Monoclinic Na2Ga2S2TeSe from first principles

This crystal was modelled from InGaSSe (Pmn21; itself made from InS by substitution) by replacing 50% of the Se by Te in an ordered pattern, then replacing In by Na.

Method
PBEsol: plane-wave DFT (our DFT code), gave the structure
HSE06: hybrid DFT (VASP), at the PBEsol geometry

Computing times, on virtual CPUs of a shared AMD EPYC server
Method | k-points | One run
PBEsol (our DFT code) | 7×6×3 | 53 s on 1 CPU
r2SCAN (GPAW) | 7×6×3 | not given
PBEsol0 (our DFT code) | 4×4×2 | 1.9 min on 1 CPU
HSE06 (VASP) | 4×3×2 | not given
One run is the wall time to compute the 8-atom cell from scratch, at fixed geometry with those k-points, plus any analysis of its bands, orbitals and charges, which differs between methods. Semilocal runs correct the energies, forces and stresses of PBEsol0 (our DFT code) for a coarse k-mesh, and a single run's time leaves them out.

An atom moved by 1.2 Å as the cell relaxed, so its bonds may not be those that it was built with. The cell's proportions changed by 48% as it relaxed. A machine-learned potential finds that this structure, once disturbed, distorts and gains at least 47 meV per atom. Spin-orbit coupling is left out of the properties listed below, though the crystal holds Te. The formation energy's elemental references include the S8 molecule.

Structure
The crystal is monoclinic (Pm). Its primitive cell in POSCAR format:
Na2Ga2S2TeSe
1.0
3.8685 0 0
0 4.1022 0.0115
0 -0.0011 13.4612
S Ga Te Se Na
2 2 1 1 2
Direct
0.5 0.1044 0.166
0 0.9048 0.6542
0.5 0.278 0.316
0 0.7392 0.8053
0.5 0.5019 0.905
0 0.4603 0.4045
0.5 0.3959 0.6192
0 0.6155 0.1299

Properties
Method | Band gap (eV) | Formation energy (eV/atom) | Volume per atom (Å³) | Harmonic-mean electron mass (m_e)
PBEsol | 0.42 | −0.653 | 26.70 | 0.675
HSE06 | 1.11 | n/a | n/a | n/a

In PBEsol the gap is indirect; the valence edge is mainly Te p; the conduction edge is mainly Ga p and S p. The hybrid PBEsol0 in our DFT code disagrees on the band gap, giving 1.80 eV. The machine-learned potential PET-MAD-S 1.6 disagrees on the formation energy, giving −0.841 eV/atom. Local-orbital LDA in the program CP2K has no result, as its relaxation didn't settle in 14 steps. r2SCAN in the program VASP has no result, as it relaxes the parent to another structure.

Stability
At 0 K, PBEsol finds a vibration that is very soft or unstable.